Relaxed structures: P2Te3

Films of P2Te3 with (010) faces were cut to different thicknesses. Each has the bulk's composition, and bare surfaces. The in-plane lattice was held at the bulk's, and all atoms relaxed.

P2Te3 (Pnma), relaxed in PBE (GPAW):
{"group": "Pnma", "cell": {"a": 10.761, "b": 3.893, "c": 13.501}, "sites": [["P", "4c", 0.0425, 0.25, 0.2706], ["P", "4c", 0.1462, 0.75, 0.0347], ["Te", "4c", 0.0718, 0.25, 0.8925], ["Te", "4c", 0.0876, 0.75, 0.3961], ["Te", "4c", 0.2376, 0.25, 0.1645]]}

The (010) surface of P2Te3 (Pnma), 3.8 Å film, relaxed in PBE (GPAW):
20
Lattice="13.4899 0 0 0 10.7767 0 0 0 14.9225" pbc="T T F"
Te 5.664 4.967 5.76
Te 1.081 10.355 5.76
Te 4.038 1.457 6.135
Te 2.707 6.845 6.135
Te 0.592 3.368 6.996
Te 6.153 8.756 6.996
P 11.894 2.15 7.397
P 8.341 7.538 7.397
P 1.898 1.246 7.469
P 5.149 3.238 7.525
P 8.643 4.142 7.453
P 4.847 6.635 7.469
P 1.596 8.627 7.525
P 11.592 9.53 7.453
Te 7.337 2.02 7.927
Te 12.898 7.409 7.927
Te 10.783 3.932 8.787
Te 9.452 9.32 8.787
Te 12.409 0.422 9.162
Te 7.826 5.81 9.162

The (010) surface of P2Te3 (Pnma), 5.8 Å film, relaxed in PBE (GPAW):
30
Lattice="13.4899 0 0 0 10.7767 0 0 0 16.8451" pbc="T T F"
Te 4.006 4.654 5.69
Te 2.739 10.042 5.69
Te 1.29 5.216 6.291
Te 5.455 10.604 6.291
P 1.778 1.526 6.406
Te 7.213 3.437 6.359
P 4.967 6.915 6.406
Te 13.022 8.826 6.359
P 11.594 0.145 6.519
P 8.64 5.533 6.519
Te 13.362 1.095 8.423
Te 3.273 2.021 8.423
P 5.895 4.043 8.423
P 2.561 4.752 8.423
Te 10.226 5.251 8.423
Te 6.873 6.484 8.423
Te 3.472 7.41 8.423
P 0.85 9.431 8.423
P 4.184 10.141 8.423
Te 10.009 10.639 8.423
P 11.594 0.145 10.326
P 8.64 5.533 10.326
P 1.778 1.526 10.439
P 4.967 6.915 10.439
Te 7.213 3.437 10.486
Te 13.022 8.826 10.486
Te 1.29 5.216 10.554
Te 5.455 10.604 10.554
Te 4.006 4.654 11.155
Te 2.739 10.042 11.155
